Relaxed structures: CaHfAg2Sn4

In CaHfAg2Sn4, every Ag atom was replaced by Li, Cd or Au. Each began in the structure of CaHfAg2Sn4, and the atoms and the lattice relaxed within its symmetry.

CaHfLi2Sn4 (P4/mmm), held on the lattice of CaHfAg2Sn4, relaxed in PBEsol (VASP):
{"group": "P4/mmm", "cell": {"a": 4.524, "c": 8.555}, "sites": [["Ca", "1b", 0, 0, 0.5], ["Hf", "1a", 0, 0, 0], ["Li", "1c", 0.5, 0.5, 0], ["Li", "1d", 0.5, 0.5, 0.5], ["Sn", "4i", 0, 0.5, 0.2353]]}
